Relaxed structures from a DFT study of Er on Ti's site in TiO2 (P42/mnm)

They can include metastable forms and reference structures, such as a clean host or a free molecule. Learned potentials proposed many of the starting structures, and made any amorphous part.

A periodic cell (ErO52Ti25, charge -1), relaxed in r2SCAN:
78
Lattice="9.1927 0 -2.9531 0 4.5963 -8.8593 4.5963 9.1927 0" pbc="T T T"
Ti 6.893 6.891 -10.32
O 10.084 8.28 -10.308
O 8.277 10.071 -10.338
Ti 11.491 11.446 -10.328
O 10.079 12.876 -10.311
O 8.226 5.556 -10.086
Ti 4.617 4.627 -8.852
O 1.526 6.083 -8.852
O 3.243 7.847 -8.855
Ti 4.63 9.201 -8.877
Ti 9.15 9.212 -8.851
O 5.983 10.635 -8.857
O 7.759 12.431 -8.861
O 12.365 12.38 -8.86
Ti 9.213 4.61 -8.78
O 5.944 6.026 -8.83
O 10.609 5.997 -8.85
O 7.764 7.826 -8.832
O 10.557 10.577 -8.85
O 5.48 3.7 -7.399
O 3.699 5.508 -7.362
Ti 6.93 6.881 -7.364
Ti 11.461 6.917 -7.383
Ti 2.327 6.955 -7.372
O 5.508 8.311 -7.397
O 10.081 8.287 -7.377
O 3.703 10.104 -7.389
O 8.276 10.092 -7.374
O 12.885 10.107 -7.442
Ti 11.49 11.503 -7.4
Ti 6.891 11.552 -7.369
O 8.286 5.507 -7.326
O 0.932 3.648 -7.193
O 3.236 3.185 -5.885
O 7.755 3.226 -5.932
Ti 9.189 4.539 -5.861
Ti 4.569 4.598 -5.907
O 5.995 5.989 -5.905
O 10.573 5.969 -5.92
O 3.213 7.813 -5.884
O 7.793 7.793 -5.898
Ti 4.64 9.2 -5.938
Ti 9.185 9.221 -5.909
O 6.028 10.568 -5.884
O 10.537 10.61 -5.93
O 12.824 10.154 -4.679
O 5.509 8.277 -4.481
O 10.091 8.279 -4.451
Ti 2.302 2.259 -4.404
Ti 6.855 2.287 -4.438
O 0.901 3.67 -4.373
O 5.506 3.698 -4.43
O 10.092 3.673 -4.42
O 3.701 5.498 -4.434
O 8.28 5.466 -4.409
Ti 11.448 6.842 -4.439
Ti 6.887 6.875 -4.439
O 8.309 10.083 -4.407
Er 9.137 0.059 -2.953
O 6.043 1.347 -2.95
O 7.823 3.125 -2.954
O 3.226 3.21 -2.965
Ti 4.6 4.617 -2.971
O 10.551 5.933 -2.952
O 6.011 5.972 -2.97
O 12.273 7.697 -2.956
O 3.185 7.771 -2.961
O 7.834 7.764 -2.972
Ti 4.561 9.182 -3.03
O 1.432 1.393 -2.949
Ti 9.169 4.589 -2.929
Ti 9.201 9.124 -2.948
O 5.53 8.246 -1.665
O 3.721 0.908 -1.502
Ti 2.352 2.306 -1.479
O 5.509 3.711 -1.481
O 3.7 5.5 -1.491
Ti 6.849 6.935 -1.475

A periodic cell (ErO52Ti25, charge +1), relaxed in r2SCAN:
78
Lattice="9.1927 0 -2.9531 0 4.5963 -8.8593 4.5963 9.1927 0" pbc="T T T"
Ti 6.856 6.979 -10.268
O 10.078 8.176 -10.327
O 8.288 10.045 -10.329
Ti 11.459 11.403 -10.283
O 10.099 12.848 -10.31
O 8.255 5.68 -9.945
Ti 4.616 4.665 -8.888
O 3.115 7.674 -8.869
Ti 4.592 9.208 -8.867
O 5.942 10.648 -8.891
O 7.813 12.393 -8.86
O 12.382 12.371 -8.882
Ti 9.272 4.631 -8.794
O 5.949 6.03 -8.807
O 7.723 7.874 -8.798
Ti 9.173 9.153 -8.782
O 10.568 10.55 -8.835
O 5.493 3.735 -7.407
O 3.667 5.5 -7.387
O 5.468 8.281 -7.401
O 10.092 8.273 -7.354
O 3.664 10.022 -7.389
O 8.281 10.076 -7.391
O 12.894 10.126 -7.449
Ti 6.808 11.644 -7.409
Ti 11.476 11.551 -7.418
O 0.88 3.736 -7.306
O 8.298 5.517 -7.302
Ti 6.914 6.861 -7.331
Ti 11.462 6.89 -7.245
Ti 2.451 7.022 -7.18
O 3.222 3.213 -5.946
O 7.717 3.265 -5.938
Ti 9.121 4.548 -5.867
Ti 4.575 4.588 -5.928
O 1.486 6.003 -5.865
O 5.986 5.997 -5.881
O 10.577 5.955 -5.891
O 7.777 7.803 -5.872
Ti 4.726 9.244 -5.942
Ti 9.153 9.275 -5.905
O 6.025 10.604 -5.941
O 10.513 10.647 -5.949
O 3.237 7.83 -5.815
O 12.796 10.248 -4.773
Ti 6.789 2.313 -4.464
O 5.517 8.302 -4.466
O 10.115 8.266 -4.468
Ti 2.316 2.319 -4.434
O 10.074 3.584 -4.408
O 0.905 3.693 -4.371
O 5.48 3.723 -4.398
O 8.264 5.441 -4.378
O 3.696 5.501 -4.428
Ti 11.4 6.821 -4.364
Ti 6.906 6.911 -4.423
O 8.358 10.111 -4.4
O 1.438 1.4 -3.088
Ti 4.528 9.259 -3.072
O 3.212 3.198 -2.985
Ti 9.222 4.473 -2.952
Ti 4.592 4.711 -2.964
O 7.844 7.77 -2.956
Ti 9.259 9.119 -2.958
Er 8.711 0.221 -2.908
O 6.232 1.235 -2.943
O 7.816 3.105 -2.937
O 10.525 5.913 -2.927
O 5.925 6.105 -2.879
O 12.317 7.601 -2.942
O 3.268 7.745 -2.887
O 3.868 0.962 -1.569
Ti 2.384 2.285 -1.582
O 5.468 3.701 -1.489
O 3.629 5.414 -1.461
Ti 7.047 6.824 -1.45
O 5.72 8.691 -1.407
O 1.531 0.713 -0.668

A periodic cell (ErO52Ti25, charge +1), relaxed in r2SCAN:
78
Lattice="9.1927 0 -2.9531 0 4.5963 -8.8593 4.5963 9.1927 0" pbc="T T T"
Ti 6.535 6.894 -10.372
Ti 11.481 11.46 -10.401
O 10.143 8.292 -10.336
O 8.23 9.997 -10.297
O 10.063 12.843 -10.313
O 8.327 6.089 -9.773
O 8.008 7.351 -9.073
Ti 4.547 4.551 -8.863
O 3.267 7.807 -8.852
Ti 9.303 9.303 -8.871
O 12.383 12.47 -8.894
O 1.528 6.049 -8.847
O 5.904 6.003 -8.829
Ti 4.542 9.213 -8.811
O 10.596 10.599 -8.845
O 5.936 10.654 -8.839
O 7.74 12.401 -8.85
Ti 9.316 4.549 -8.63
O 8.23 9.988 -7.45
O 5.49 3.697 -7.413
O 3.71 5.477 -7.356
Ti 2.347 6.872 -7.352
O 5.582 8.312 -7.427
O 10.091 8.278 -7.391
O 3.703 10.093 -7.361
O 12.917 10.125 -7.449
Ti 11.604 11.529 -7.427
Ti 6.754 11.597 -7.355
O 0.853 3.746 -7.26
O 8.298 5.47 -7.283
Ti 6.839 6.772 -7.273
Ti 9.166 9.216 -5.977
O 10.524 10.626 -5.977
O 3.216 3.165 -5.907
O 7.745 3.253 -5.927
Ti 4.581 4.492 -5.939
O 1.481 5.974 -5.869
O 5.998 5.951 -5.881
O 10.593 5.973 -5.912
O 3.242 7.806 -5.894
O 7.779 7.759 -5.911
Ti 4.666 9.19 -5.891
O 6.019 10.594 -5.883
Ti 9.231 4.63 -5.775
O 12.828 10.195 -4.738
Ti 6.827 2.333 -4.547
O 3.704 5.503 -4.459
O 5.531 8.282 -4.461
O 10.063 8.251 -4.48
Ti 2.375 2.212 -4.37
O 5.469 3.683 -4.389
O 10.093 3.66 -4.393
O 8.278 5.47 -4.369
Ti 6.926 6.894 -4.386
Ti 11.415 6.864 -4.418
Ti 2.343 6.964 -4.428
O 8.342 10.085 -4.413
O 0.928 3.661 -4.328
O 6.181 1.193 -2.969
O 7.8 3.058 -2.962
O 3.217 3.219 -2.954
Ti 4.506 4.705 -2.984
O 5.963 6.024 -2.952
O 3.216 7.77 -2.951
Ti 9.196 9.08 -2.964
Er 8.881 0.358 -2.853
O 1.474 1.369 -2.944
Ti 9.09 4.472 -2.858
O 10.554 5.963 -2.943
O 7.801 7.771 -2.934
O 12.291 7.751 -2.949
Ti 4.615 9.159 -2.945
O 3.786 0.931 -1.531
Ti 2.342 2.313 -1.455
O 5.5 3.771 -1.482
O 3.675 5.503 -1.465
O 5.469 8.323 -1.489
Ti 6.751 6.951 -1.434

A periodic cell (ErO128Ti63, charge -1), relaxed in r2SCAN:
192
Lattice="-9.1927 -9.1927 0 9.1927 -9.1927 0 0 -9.1927 11.8124" pbc="T T T"
O -1.363 -15.236 0.001
O 3.231 -15.153 0.001
Ti 0.005 -13.8 0
O -3.201 -12.391 0.002
O 1.403 -12.4 0.003
O -6.03 -10.563 0.001
O -1.399 -10.593 0.002
O 3.205 -10.597 0.002
Ti -4.6 -9.19 0.003
Ti 0 -9.195 0.002
Ti 4.605 -9.206 0.003
Er 9.153 -9.155 0.002
O -3.202 -7.794 0.001
O 1.399 -7.796 0.001
O 6.041 -7.833 0.001
O -7.684 -7.695 0.003
O -1.401 -5.992 0
O 3.197 -5.994 0.002
Ti -4.595 -4.597 0.002
Ti 0.002 -4.593 0
Ti 4.581 -4.583 0.003
O -3.231 -3.235 0.002
O 1.371 -3.165 0.001
O -1.501 -1.507 0.001
Ti -2.295 -16.088 1.499
Ti 2.332 -16.051 1.482
O -3.7 -14.687 1.475
O 0.905 -14.684 1.492
O -5.497 -12.889 1.481
O -0.904 -12.897 1.468
O 3.696 -12.889 1.488
Ti -6.912 -11.464 1.494
Ti -2.299 -11.494 1.476
Ti 2.305 -11.498 1.481
Ti 6.883 -11.519 1.492
O -3.702 -10.098 1.471
O 0.903 -10.096 1.47
O 5.49 -10.1 1.49
O -5.485 -8.286 1.488
O -0.9 -8.292 1.471
O 3.704 -8.291 1.467
Ti -2.301 -6.888 1.477
Ti 2.302 -6.897 1.477
O -3.694 -5.5 1.487
O 0.904 -5.494 1.47
O -0.904 -3.709 1.488
O -0.961 -17.426 1.719
O -8.249 -10.141 1.678
Ti -4.597 -13.789 2.945
O -1.399 -10.594 2.945
Ti 0.002 -9.194 2.94
O 1.402 -7.795 2.946
Ti 0.016 -18.376 3.031
O -3.24 -16.96 2.984
O 1.418 -16.977 2.969
O 3.212 -15.175 2.981
O -1.427 -15.146 2.983
Ti -0.01 -13.789 2.96
Ti 4.6 -13.787 2.962
O -7.774 -12.424 2.98
O -3.198 -12.393 2.952
O 1.396 -12.391 2.951
O 5.984 -12.405 2.98
O -5.963 -10.612 2.98
O 3.198 -10.591 2.952
O 7.782 -10.611 2.968
Ti -4.598 -9.198 2.957
Ti 4.601 -9.187 2.958
O -3.197 -7.798 2.95
O -1.396 -5.997 2.951
O 3.2 -5.997 2.952
Ti 0.013 -4.596 2.959
O 3.696 -17.492 4.433
Ti -2.306 -16.082 4.445
Ti 2.296 -16.091 4.437
O -3.702 -14.685 4.438
O 0.894 -14.693 4.431
O 5.498 -14.692 4.435
O -5.492 -12.893 4.436
O -0.893 -12.879 4.436
O 3.695 -12.889 4.434
O 8.298 -12.89 4.432
Ti -6.886 -11.502 4.444
Ti -2.301 -11.492 4.431
Ti 2.304 -11.497 4.428
Ti 6.902 -11.485 4.434
O -3.688 -10.089 4.434
O 0.903 -10.097 4.407
O 5.499 -10.088 4.432
O -0.902 -8.292 4.406
O 3.686 -8.301 4.436
Ti -2.302 -6.892 4.423
Ti 2.303 -6.894 4.432
O 0.895 -5.508 4.434
O 0.909 -19.296 4.499
O -0.909 -17.477 4.499
O -1.4 -19.787 5.92
Ti -0.003 -18.387 5.941
O -3.209 -16.982 5.918
O 1.4 -16.986 5.919
O 5.983 -16.982 5.895
O -5.995 -15.187 5.901
O -1.404 -15.179 5.919
O 3.198 -15.188 5.916
O 7.787 -15.178 5.896
Ti -4.597 -13.793 5.904
Ti 0.001 -13.791 5.908
Ti 4.598 -13.79 5.912
O -7.787 -12.403 5.918
O -3.199 -12.392 5.899
O 1.405 -12.403 5.897
O 5.994 -12.393 5.915
O -5.984 -10.6 5.919
O -1.401 -10.594 5.897
O 3.209 -10.599 5.898
Ti -4.597 -9.195 5.908
Ti 0.003 -9.194 5.874
Ti 4.596 -9.194 5.908
O 1.4 -7.794 5.896
Ti -0.001 -4.597 5.908
O 0.909 -10.104 7.317
O -0.911 -8.284 7.314
O -0.893 -22.073 7.379
Ti -2.3 -20.69 7.384
Ti 2.302 -20.69 7.391
O -3.686 -19.283 7.381
O 0.902 -19.29 7.408
O -5.497 -17.492 7.383
O -0.903 -17.485 7.409
O 3.685 -17.494 7.38
Ti -6.902 -16.097 7.382
Ti -2.302 -16.085 7.391
Ti 2.299 -16.089 7.385
Ti 6.884 -16.078 7.368
O -8.3 -14.694 7.383
O -3.695 -14.692 7.38
O 0.895 -14.7 7.381
O 5.489 -14.685 7.378
O -5.498 -12.889 7.381
O -0.895 -12.891 7.382
O 3.699 -12.894 7.379
Ti -2.296 -11.489 7.378
Ti 2.303 -11.497 7.375
O -3.695 -10.089 7.383
O -7.776 -16.977 8.847
O 5.951 -16.96 8.831
O -5.983 -15.177 8.835
O 7.765 -15.147 8.831
O -3.211 -12.406 8.835
O 1.418 -12.425 8.835
O -1.412 -10.611 8.846
O 3.229 -10.613 8.835
Ti -0.018 -9.2 8.784
Ti -0.009 -22.989 8.858
O -3.199 -21.587 8.863
O 1.396 -21.585 8.865
O -1.4 -19.788 8.87
O 3.197 -19.784 8.865
Ti -4.598 -18.399 8.856
Ti -0.001 -18.389 8.875
Ti 4.595 -18.381 8.858
O -3.197 -16.991 8.863
O 1.399 -16.989 8.87
O -1.396 -15.19 8.864
O 3.199 -15.19 8.863
Ti -4.599 -13.794 8.854
Ti 0.008 -13.789 8.856
Ti 4.587 -13.784 8.87
O 8.23 -17.424 10.096
O 0.944 -10.14 10.135
O 0.904 -23.878 10.326
O -0.904 -22.091 10.348
O 3.695 -22.082 10.328
Ti -2.3 -20.687 10.34
Ti 2.302 -20.694 10.338
O -3.701 -19.291 10.345
O 0.902 -19.29 10.345
O 5.489 -19.294 10.324
O -5.485 -17.481 10.327
O -0.902 -17.486 10.345
O 3.703 -17.484 10.348
Ti -6.868 -16.073 10.325
Ti -2.304 -16.084 10.336
Ti 2.301 -16.09 10.34
Ti 6.883 -16.088 10.316
O -3.695 -14.694 10.328
O 0.904 -14.687 10.344
O 5.491 -14.687 10.34
O -0.906 -12.901 10.327
O 3.695 -12.89 10.336
Ti -2.331 -11.53 10.333
Ti 2.268 -11.468 10.322

A periodic cell (ErO128Ti63, charge +1), relaxed in r2SCAN:
192
Lattice="-9.1927 -9.1927 0 9.1927 -9.1927 0 0 -9.1927 11.8124" pbc="T T T"
Ti -0.062 -13.874 0.003
O 1.39 -12.401 0
O -1.382 -10.616 0.012
O 7.704 -10.632 0.003
O -6.039 -10.541 0.016
Ti -0.005 -9.195 0.033
O -3.193 -7.794 0.008
O 1.403 -7.794 0.003
O -7.691 -7.714 0.008
O -1.391 -5.995 0.005
O 3.182 -5.963 0.002
Ti -4.579 -4.607 0.011
Ti 0.005 -4.593 -0.001
O 1.356 -3.138 0.013
Er -0.314 -18.026 0.078
Ti -2.652 -16.064 1.417
O 0.957 -14.688 1.447
Ti 2.297 -11.502 1.43
O 3.733 -8.269 1.435
Ti 2.376 -16.092 1.485
O -3.739 -14.626 1.453
O -0.939 -12.996 1.497
O 3.701 -12.879 1.481
O -5.541 -12.845 1.492
Ti -2.298 -11.515 1.477
Ti 6.892 -11.51 1.466
Ti -7.018 -11.366 1.496
O -3.687 -10.105 1.472
O 0.912 -10.1 1.476
O 5.467 -10.118 1.49
O -5.453 -8.287 1.486
O -0.901 -8.3 1.481
Ti -2.292 -6.885 1.484
Ti 2.295 -6.891 1.47
O -3.68 -5.488 1.49
O 0.91 -5.478 1.475
O -0.905 -3.695 1.485
O -8.353 -10.02 1.593
O -0.86 -16.887 2.03
O -1.169 -15.634 2.738
Ti 0.159 -13.756 2.928
O -3.225 -12.382 2.94
O 1.401 -12.402 2.945
O -1.374 -10.632 2.943
O 3.176 -10.592 2.946
O 7.789 -10.519 2.936
Ti 4.541 -9.229 2.949
O -3.189 -7.793 2.95
O 1.407 -7.796 2.937
O -1.389 -5.989 2.95
O 3.21 -5.989 2.949
O -3.28 -16.97 2.966
O 1.486 -17.012 2.993
O 3.226 -15.165 2.978
Ti 4.611 -13.76 2.961
Ti -4.657 -13.745 2.955
O -7.8 -12.369 2.972
O 6.006 -12.382 2.982
O -6 -10.576 2.974
Ti -4.577 -9.215 2.958
Ti 0.005 -9.204 2.962
Ti 0.009 -4.587 2.957
Ti 0.113 -18.438 3.166
O 3.73 -17.49 4.438
Ti 2.346 -16.088 4.443
O -3.63 -14.689 4.38
O 0.909 -14.717 4.421
O 5.502 -14.678 4.431
O -0.946 -13.013 4.353
O -5.485 -12.903 4.447
O 3.691 -12.874 4.427
O 8.306 -12.862 4.424
Ti -6.842 -11.543 4.445
Ti -2.293 -11.526 4.42
Ti 6.913 -11.454 4.425
O -3.675 -10.107 4.428
O 0.914 -10.096 4.407
O 5.493 -10.082 4.425
O -0.904 -8.297 4.407
O 3.673 -8.315 4.439
Ti -2.296 -6.886 4.404
Ti 2.297 -6.898 4.43
O 0.905 -5.489 4.423
O 0.933 -19.298 4.537
O -0.907 -17.515 4.537
Ti -2.373 -16.207 4.535
Ti 2.316 -11.484 4.462
Ti 0.009 -22.962 5.903
O -1.394 -19.777 5.931
O -3.212 -17.016 5.932
O 1.41 -16.988 5.923
O 5.987 -16.975 5.884
O -5.964 -15.196 5.883
O -1.41 -15.227 5.894
O 3.21 -15.181 5.925
O 7.79 -15.168 5.884
Ti -4.536 -13.847 5.921
Ti -0.021 -13.816 5.887
Ti 4.615 -13.782 5.905
O -7.775 -12.396 5.913
O -3.191 -12.411 5.892
O 1.371 -12.4 5.883
O 5.997 -12.372 5.898
O -5.97 -10.605 5.909
O -1.375 -10.631 5.874
O 3.191 -10.609 5.91
Ti -4.575 -9.193 5.904
Ti 0.003 -9.198 5.891
Ti 4.554 -9.235 5.912
O 1.4 -7.786 5.894
Ti -0.002 -18.365 6.032
Ti 6.913 -16.099 7.321
O 0.904 -10.096 7.327
O -0.917 -8.283 7.31
O -0.886 -22.067 7.372
Ti -2.294 -20.69 7.381
Ti 2.352 -20.677 7.378
O -3.706 -19.297 7.385
O 0.916 -19.298 7.43
O -5.486 -17.487 7.373
O -0.893 -17.481 7.439
O 3.686 -17.505 7.37
Ti -6.897 -16.083 7.382
Ti 2.295 -16.086 7.387
O -8.297 -14.691 7.374
O -3.675 -14.705 7.386
O 0.893 -14.698 7.376
O 5.485 -14.662 7.369
O -5.472 -12.901 7.36
O -0.907 -12.92 7.363
O 3.679 -12.877 7.38
Ti -2.288 -11.491 7.377
Ti 2.266 -11.52 7.412
O -3.675 -10.086 7.381
Ti -2.267 -16.065 7.455
Ti 4.595 -18.369 8.847
O -7.75 -16.989 8.836
O 5.93 -16.934 8.809
O -5.978 -15.171 8.837
O 7.739 -15.113 8.803
Ti 4.589 -13.78 8.839
O -3.199 -12.404 8.835
O -1.385 -10.622 8.837
O 3.166 -10.569 8.849
Ti 0.009 -9.196 8.834
Ti 0.015 -22.971 8.856
O -3.195 -21.59 8.866
O 1.406 -21.6 8.851
O -1.395 -19.788 8.874
O 3.199 -19.791 8.866
Ti -4.604 -18.396 8.85
Ti 0.022 -18.408 8.929
O -3.188 -16.992 8.865
O 1.408 -16.99 8.88
O -1.388 -15.193 8.875
O 3.201 -15.183 8.863
Ti -4.602 -13.777 8.872
Ti 0.01 -13.779 8.857
O 1.365 -12.368 8.866
O 8.209 -17.363 10.013
Ti 6.842 -15.986 10.217
O 0.89 -23.901 10.316
O -0.904 -22.104 10.347
O 3.7 -22.085 10.332
Ti -2.292 -20.691 10.337
Ti 2.274 -20.736 10.319
O -3.7 -19.295 10.339
O 5.487 -19.305 10.304
O -5.47 -17.478 10.332
Ti -6.862 -16.082 10.334
Ti 2.31 -16.08 10.34
O -3.681 -14.69 10.328
O 0.908 -14.672 10.338
O -0.907 -12.902 10.331
O 3.654 -12.836 10.305
Ti -2.305 -11.509 10.328
O 0.854 -10.03 10.311
O 0.91 -19.299 10.36
O -0.898 -17.494 10.359
O 3.724 -17.474 10.359
Ti -2.31 -16.097 10.367
O 5.448 -14.666 10.36
Ti 2.183 -11.352 10.361
O -1.393 -24.484 11.796
O -3.22 -21.575 11.809
O 3.2 -19.804 11.801
Ti 4.574 -18.46 11.794
Ti -4.585 -18.397 11.807
O 6.152 -17.149 11.787
O -5.939 -15.17 11.808
Ti 4.454 -13.638 11.767
O -3.21 -12.414 11.808

A periodic cell (ErO52Ti25, charge +1), relaxed in HSE06:
78
Lattice="9.1927 0 -2.9531 0 4.5963 -8.8593 4.5963 9.1927 0" pbc="T T T"
Ti 6.529 6.897 -10.377
Ti 11.477 11.46 -10.417
O 10.139 8.295 -10.333
O 8.254 9.986 -10.295
O 10.058 12.852 -10.314
O 8.307 6.085 -9.765
O 8.001 7.313 -9.085
Ti 4.548 4.56 -8.863
O 3.268 7.811 -8.853
Ti 9.324 9.322 -8.87
O 7.74 12.4 -8.85
O 12.378 12.458 -8.882
O 5.896 6.014 -8.83
O 1.542 6.079 -8.847
Ti 4.542 9.215 -8.808
O 10.603 10.606 -8.846
O 5.947 10.663 -8.841
Ti 9.323 4.545 -8.609
O 12.923 10.121 -7.457
O 5.478 3.706 -7.409
O 3.707 5.471 -7.354
Ti 2.359 6.874 -7.351
O 5.568 8.319 -7.428
O 10.095 8.284 -7.389
O 8.26 9.978 -7.441
O 3.712 10.087 -7.367
Ti 11.617 11.537 -7.429
Ti 6.749 11.604 -7.357
O 8.301 5.459 -7.274
Ti 6.828 6.762 -7.261
O 0.862 3.738 -7.233
Ti 9.172 9.206 -5.983
O 10.532 10.629 -5.974
O 3.214 3.163 -5.909
O 7.74 3.236 -5.926
Ti 4.566 4.478 -5.941
O 1.481 5.987 -5.868
O 6.001 5.962 -5.886
O 10.592 5.983 -5.904
O 7.771 7.746 -5.91
O 3.238 7.803 -5.892
Ti 4.678 9.191 -5.889
O 6.03 10.596 -5.889
Ti 9.229 4.648 -5.759
O 12.818 10.183 -4.754
Ti 6.817 2.333 -4.552
O 5.523 8.29 -4.465
O 10.062 8.257 -4.467
Ti 2.383 2.192 -4.366
O 5.468 3.691 -4.404
O 10.089 3.67 -4.399
O 3.71 5.497 -4.446
O 8.284 5.464 -4.367
Ti 6.929 6.902 -4.378
Ti 11.411 6.862 -4.421
Ti 2.341 6.966 -4.436
O 8.337 10.071 -4.419
O 0.922 3.677 -4.329
O 6.148 1.225 -2.969
O 7.798 3.06 -2.972
O 3.221 3.205 -2.959
Ti 4.511 4.71 -2.991
O 5.982 6.022 -2.95
O 3.202 7.767 -2.958
Ti 9.191 9.075 -2.958
O 1.472 1.39 -2.95
O 10.567 5.966 -2.942
O 12.28 7.737 -2.947
O 7.8 7.764 -2.939
Ti 4.601 9.158 -2.95
Er 8.9 0.352 -2.85
Ti 9.085 4.453 -2.848
O 3.764 0.909 -1.525
Ti 2.346 2.322 -1.459
O 5.5 3.768 -1.48
O 3.685 5.498 -1.476
O 5.474 8.325 -1.521
Ti 6.74 6.959 -1.426

A periodic cell (ErO52Ti25, charge -1), relaxed in HSE06:
78
Lattice="9.1927 0 -2.9531 0 4.5963 -8.8593 4.5963 9.1927 0" pbc="T T T"
Ti 6.893 6.888 -10.316
O 10.081 8.284 -10.312
O 8.282 10.057 -10.335
Ti 11.478 11.434 -10.33
O 10.068 12.883 -10.315
O 8.225 5.558 -10.064
Ti 4.618 4.628 -8.852
O 10.617 6.01 -8.85
O 1.544 6.106 -8.856
O 3.248 7.847 -8.856
Ti 4.632 9.202 -8.876
O 5.98 10.652 -8.859
O 7.745 12.425 -8.859
O 12.352 12.366 -8.863
Ti 9.215 4.612 -8.772
O 5.949 6.031 -8.827
O 7.755 7.82 -8.828
Ti 9.152 9.205 -8.85
O 10.558 10.579 -8.848
O 5.474 3.708 -7.402
O 3.706 5.498 -7.361
Ti 6.929 6.882 -7.36
Ti 11.463 6.917 -7.383
Ti 2.335 6.961 -7.375
O 5.502 8.323 -7.393
O 10.077 8.291 -7.376
O 3.704 10.097 -7.387
O 8.288 10.081 -7.376
O 12.891 10.101 -7.445
Ti 6.891 11.549 -7.362
Ti 11.488 11.504 -7.406
O 8.29 5.503 -7.323
O 0.942 3.646 -7.159
O 3.234 3.176 -5.884
O 7.743 3.221 -5.937
Ti 9.183 4.542 -5.861
Ti 4.571 4.594 -5.909
O 6.002 5.996 -5.904
O 10.579 5.977 -5.919
O 3.207 7.806 -5.888
O 7.787 7.787 -5.9
Ti 4.638 9.202 -5.937
Ti 9.189 9.22 -5.908
O 6.039 10.572 -5.877
O 10.541 10.617 -5.932
O 12.823 10.154 -4.7
O 5.501 8.284 -4.485
Ti 2.304 2.263 -4.4
Ti 6.856 2.285 -4.444
O 0.893 3.68 -4.366
O 5.499 3.703 -4.429
O 10.084 3.682 -4.425
O 3.711 5.49 -4.434
O 8.283 5.458 -4.409
Ti 11.443 6.835 -4.437
Ti 6.886 6.876 -4.442
O 10.084 8.286 -4.446
O 8.317 10.079 -4.41
Er 9.142 0.051 -2.952
O 6.056 1.351 -2.951
O 7.817 3.113 -2.951
O 3.226 3.208 -2.963
Ti 4.6 4.617 -2.972
O 10.543 5.932 -2.955
O 6.02 5.977 -2.975
O 12.252 7.674 -2.953
O 3.173 7.766 -2.959
O 7.832 7.759 -2.976
Ti 4.559 9.183 -3.037
O 1.443 1.409 -2.948
Ti 9.167 4.587 -2.93
Ti 9.195 9.128 -2.948
O 5.542 8.244 -1.695
O 3.726 0.905 -1.498
Ti 2.361 2.317 -1.477
O 5.505 3.721 -1.479
O 3.707 5.496 -1.493
Ti 6.852 6.937 -1.481

A periodic cell (ErO52Ti25, charge +1), relaxed in DD-RSH-CAM:
78
Lattice="9.1927 0 -2.9531 0 4.5963 -8.8593 4.5963 9.1927 0" pbc="T T T"
Ti 6.536 6.903 -10.383
Ti 11.475 11.465 -10.409
O 10.135 8.299 -10.329
O 8.269 9.984 -10.291
O 10.054 12.859 -10.316
O 8.292 6.07 -9.769
O 7.996 7.295 -9.087
Ti 4.548 4.564 -8.862
O 3.267 7.817 -8.853
Ti 9.341 9.326 -8.868
O 12.377 12.452 -8.875
O 5.892 6.019 -8.835
O 1.55 6.098 -8.845
Ti 4.544 9.221 -8.813
O 10.612 10.612 -8.847
O 5.953 10.665 -8.842
O 7.736 12.398 -8.85
Ti 9.323 4.548 -8.612
O 12.924 10.119 -7.456
O 5.473 3.711 -7.406
O 3.706 5.47 -7.354
Ti 2.366 6.886 -7.351
O 5.561 8.318 -7.426
O 10.096 8.288 -7.389
O 8.276 9.975 -7.439
O 3.716 10.087 -7.368
Ti 11.604 11.538 -7.421
Ti 6.764 11.59 -7.355
O 8.299 5.455 -7.271
Ti 6.824 6.758 -7.267
O 0.874 3.726 -7.208
Ti 9.177 9.199 -5.975
O 10.536 10.63 -5.971
O 3.214 3.159 -5.906
O 7.739 3.231 -5.925
Ti 4.561 4.485 -5.935
O 1.477 5.994 -5.869
O 6 5.965 -5.888
O 10.591 5.989 -5.9
O 7.766 7.74 -5.915
O 3.235 7.801 -5.889
Ti 4.671 9.193 -5.893
O 6.035 10.593 -5.888
Ti 9.225 4.648 -5.767
O 12.815 10.177 -4.745
Ti 6.827 2.328 -4.546
O 5.518 8.294 -4.465
O 10.057 8.26 -4.461
Ti 2.381 2.194 -4.37
O 5.467 3.695 -4.411
O 10.086 3.678 -4.399
O 3.711 5.493 -4.441
O 8.286 5.462 -4.369
Ti 6.924 6.899 -4.383
Ti 11.414 6.863 -4.419
Ti 2.336 6.955 -4.434
O 8.33 10.063 -4.421
O 0.92 3.686 -4.328
O 6.115 1.253 -2.97
O 1.469 1.4 -2.95
O 7.785 3.071 -2.97
O 3.223 3.2 -2.96
Ti 4.521 4.7 -2.99
O 5.988 6.018 -2.951
O 3.194 7.766 -2.958
Ti 9.181 9.079 -2.956
Ti 4.594 9.163 -2.962
Er 8.942 0.317 -2.859
Ti 9.094 4.463 -2.855
O 10.57 5.968 -2.939
O 12.269 7.732 -2.945
O 7.796 7.76 -2.944
O 3.754 0.902 -1.52
Ti 2.347 2.328 -1.462
O 5.493 3.767 -1.477
O 3.688 5.496 -1.48
O 5.48 8.319 -1.545
Ti 6.75 6.958 -1.431
